Relaxed structures: Ni3PdAg

In Ni3PdAg, every Ni atom was replaced by Zn or Pt. Each began in the structure of Ni3PdAg, and the atoms and the lattice relaxed within its symmetry.

Ni3PdAg (C2/c), spin-polarized, relaxed in PBEsol:
{"group": "C2/c", "cell": {"a": 4.469, "b": 13.229, "c": 4.481, "beta": 108.59}, "sites": [["Ag", "4e", 0, 0.2552, 0.75], ["Ni", "4e", 0, 0.1437, 0.25], ["Ni", "4e", 0, 0.3588, 0.25], ["Ni", "4e", 0, 0.4531, 0.75], ["Pd", "4e", 0, 0.0514, 0.75]]}

Ni3PdAg (C2/c), spin-polarized, relaxed in r2SCAN+rVV10:
{"group": "C2/c", "cell": {"a": 4.494, "b": 13.297, "c": 4.508, "beta": 108.79}, "sites": [["Ag", "4e", 0, 0.2555, 0.75], ["Ni", "4e", 0, 0.1417, 0.25], ["Ni", "4e", 0, 0.3602, 0.25], ["Ni", "4e", 0, 0.4532, 0.75], ["Pd", "4e", 0, 0.0518, 0.75]]}

Zn3PdAg (C2/c), relaxed in PBEsol:
{"group": "C2/c", "cell": {"a": 4.609, "b": 13.931, "c": 4.722, "beta": 108.11}, "sites": [["Ag", "4e", 0, 0.258, 0.75], ["Pd", "4e", 0, 0.0571, 0.75], ["Zn", "4e", 0, 0.137, 0.25], ["Zn", "4e", 0, 0.3523, 0.25], ["Zn", "4e", 0, 0.4559, 0.75]]}

Zn3PdAg (C2/c), relaxed in r2SCAN+rVV10:
{"group": "C2/c", "cell": {"a": 4.616, "b": 13.959, "c": 4.724, "beta": 108.08}, "sites": [["Ag", "4e", 0, 0.2584, 0.75], ["Pd", "4e", 0, 0.0574, 0.75], ["Zn", "4e", 0, 0.1368, 0.25], ["Zn", "4e", 0, 0.3531, 0.25], ["Zn", "4e", 0, 0.4558, 0.75]]}

Zn3PdAg (C2/c), relaxed in HSE06:
{"group": "C2/c", "cell": {"a": 4.683, "b": 14.165, "c": 4.803, "beta": 108.22}, "sites": [["Ag", "4e", 0, 0.258, 0.75], ["Pd", "4e", 0, 0.0577, 0.75], ["Zn", "4e", 0, 0.1346, 0.25], ["Zn", "4e", 0, 0.3526, 0.25], ["Zn", "4e", 0, 0.4565, 0.75]]}

PdPt3Ag (C2/c), relaxed in PBEsol:
{"group": "C2/c", "cell": {"a": 4.829, "b": 13.845, "c": 4.823, "beta": 109.95}, "sites": [["Ag", "4e", 0, 0.2498, 0.75], ["Pd", "4e", 0, 0.0485, 0.75], ["Pt", "4e", 0, 0.149, 0.25], ["Pt", "4e", 0, 0.3523, 0.25], ["Pt", "4e", 0, 0.4513, 0.75]]}

PdPt3Ag (C2/c), relaxed in r2SCAN+rVV10:
{"group": "C2/c", "cell": {"a": 4.854, "b": 13.85, "c": 4.843, "beta": 110.12}, "sites": [["Ag", "4e", 0, 0.2497, 0.75], ["Pd", "4e", 0, 0.0482, 0.75], ["Pt", "4e", 0, 0.1494, 0.25], ["Pt", "4e", 0, 0.3523, 0.25], ["Pt", "4e", 0, 0.4515, 0.75]]}

PdPt3Ag (C2/c), relaxed in HSE06:
{"group": "C2/c", "cell": {"a": 4.899, "b": 13.776, "c": 4.879, "beta": 110.44}, "sites": [["Ag", "4e", 0, 0.25, 0.75], ["Pd", "4e", 0, 0.0478, 0.75], ["Pt", "4e", 0, 0.1495, 0.25], ["Pt", "4e", 0, 0.352, 0.25], ["Pt", "4e", 0, 0.4527, 0.75]]}

Zn3PdAg (C2/c), held on the lattice of Ni3PdAg, relaxed in r2SCAN:
{"group": "C2/c", "cell": {"a": 4.513, "b": 13.38, "c": 4.526, "beta": 108.78}, "sites": [["Ag", "4e", 0, 0.2583, 0.75], ["Pd", "4e", 0, 0.0565, 0.75], ["Zn", "4e", 0, 0.1412, 0.25], ["Zn", "4e", 0, 0.3532, 0.25], ["Zn", "4e", 0, 0.4549, 0.75]]}

Zn3PdAg (C2/c), held on the lattice of Ni3PdAg, relaxed in PBEsol:
{"group": "C2/c", "cell": {"a": 4.469, "b": 13.23, "c": 4.481, "beta": 108.59}, "sites": [["Ag", "4e", 0, 0.2577, 0.75], ["Pd", "4e", 0, 0.056, 0.75], ["Zn", "4e", 0, 0.1421, 0.25], ["Zn", "4e", 0, 0.3528, 0.25], ["Zn", "4e", 0, 0.4546, 0.75]]}

Zn3PdAg (C2/c), held on the lattice of Ni3PdAg, relaxed in r2SCAN+rVV10:
{"group": "C2/c", "cell": {"a": 4.495, "b": 13.295, "c": 4.508, "beta": 108.8}, "sites": [["Ag", "4e", 0, 0.2583, 0.75], ["Pd", "4e", 0, 0.0564, 0.75], ["Zn", "4e", 0, 0.1416, 0.25], ["Zn", "4e", 0, 0.353, 0.25], ["Zn", "4e", 0, 0.4548, 0.75]]}

Zn3PdAg (C2/c), held on the lattice of Ni3PdAg, relaxed in HSE06:
{"group": "C2/c", "cell": {"a": 4.533, "b": 13.994, "c": 4.568, "beta": 106.0}, "sites": [["Ag", "4e", 0, 0.2558, 0.75], ["Pd", "4e", 0, 0.0562, 0.75], ["Zn", "4e", 0, 0.1392, 0.25], ["Zn", "4e", 0, 0.3537, 0.25], ["Zn", "4e", 0, 0.4546, 0.75]]}
